Relaxed structures: HfTaC2

In HfTaC2, every Hf atom was replaced by Ti or Zr. Each began in the structure of HfTaC2, and the atoms and the lattice relaxed within its symmetry.

TiTaC2 (R-3m), held on the lattice of HfTaC2, relaxed in PBEsol (GPAW):
{"group": "R-3m", "cell": {"a": 3.195, "c": 15.713}, "sites": [["C", "6c", 0, 0, 0.2499], ["Ta", "3a", 0, 0, 0], ["Ti", "3b", 0, 0, 0.5]]}
